Relaxed structures: PuAl4

Films of PuAl4 with (100) faces were cut to different thicknesses. Each has the bulk's composition, and bare surfaces. Indices refer to the conventional cell of the ordered crystal (Imma). The in-plane lattice was held at the bulk's, and all atoms relaxed.

The (100) surface of PuAl4 (Imma), 4.4 Å film, spin-polarized, not the ground state, relaxed in PBEsol:
20
Lattice="13.6895 0.0003 0 -0.0002 6.0951 0 0 0 15.1959" pbc="T T F"
Al 2.764 0.042 6.394
Pu 8.326 1.524 6.384
Al 2.764 3.006 6.394
Al 10.925 3.09 6.394
Pu 5.363 4.571 6.384
Al 10.925 6.054 6.394
Al 5.128 1.524 6.674
Al 8.562 4.572 6.674
Al 0 0 6.809
Al 0 3.048 6.809
Al 6.845 0 8.387
Al 6.845 3.048 8.387
Al 1.717 1.524 8.522
Al 11.972 4.572 8.522
Al 4.08 0.042 8.801
Pu 12.208 1.524 8.812
Al 4.08 3.006 8.801
Al 9.609 3.09 8.801
Pu 1.481 4.571 8.812
Al 9.609 6.054 8.801

The (100) surface of PuAl4 (Imma), 6.6 Å film, spin-polarized, not the ground state, relaxed in PBEsol:
30
Lattice="13.6895 0.0003 0 -0.0002 6.0951 0 0 0 17.3918" pbc="T T F"
Al 2.778 0.09 6.408
Pu 8.261 1.524 6.419
Al 2.778 2.958 6.408
Al 10.911 3.138 6.408
Pu 5.429 4.571 6.419
Al 10.911 6.006 6.408
Al 5.203 1.524 6.694
Al 8.487 4.572 6.694
Al 0 0 6.842
Al 0 3.048 6.842
Al 4.115 0.035 8.696
Al 6.845 0 8.696
Al 1.587 1.524 8.696
Pu 12.087 1.524 8.696
Al 4.114 3.013 8.696
Al 6.845 3.048 8.696
Al 9.575 3.082 8.696
Pu 1.603 4.571 8.696
Al 12.102 4.572 8.696
Al 9.575 6.061 8.696
Al 0 0 10.55
Al 0 3.048 10.55
Al 5.203 1.524 10.697
Al 8.487 4.572 10.697
Al 2.778 0.09 10.984
Pu 8.261 1.524 10.973
Al 2.778 2.958 10.984
Al 10.911 3.138 10.984
Pu 5.429 4.571 10.973
Al 10.911 6.006 10.984

The (100) surface of PuAl4 (Imma), 8.8 Å film, spin-polarized, not the ground state, relaxed in PBEsol:
40
Lattice="13.6895 0.0003 0 -0.0002 6.0951 0 0 0 19.5877" pbc="T T F"
Al 2.763 0.08 6.39
Pu 8.253 1.524 6.443
Al 2.763 2.968 6.39
Al 10.927 3.127 6.39
Pu 5.436 4.571 6.443
Al 10.927 6.016 6.39
Al 5.187 1.524 6.664
Al 8.503 4.572 6.664
Al 0 0 6.767
Al 0 3.048 6.767
Al 6.845 0 8.744
Al 4.108 0.061 8.685
Al 1.534 1.524 8.742
Pu 12.135 1.524 8.683
Al 4.108 2.987 8.685
Al 6.845 3.048 8.744
Al 9.581 3.109 8.685
Pu 1.554 4.571 8.683
Al 12.155 4.572 8.742
Al 9.581 6.034 8.685
Al 0 0 10.844
Al 5.31 1.524 10.846
Al 0 3.048 10.844
Al 8.379 4.572 10.846
Al 2.737 0.061 10.903
Pu 8.399 1.524 10.905
Al 2.737 2.987 10.903
Al 10.953 3.109 10.903
Pu 5.29 4.571 10.905
Al 10.953 6.034 10.903
Al 6.845 0 12.82
Al 6.845 3.048 12.82
Al 1.658 1.524 12.924
Al 12.031 4.572 12.924
Pu 12.281 1.524 13.145
Pu 1.409 4.571 13.145
Al 4.082 0.08 13.197
Al 4.082 2.968 13.197
Al 9.607 3.127 13.197
Al 9.607 6.016 13.197
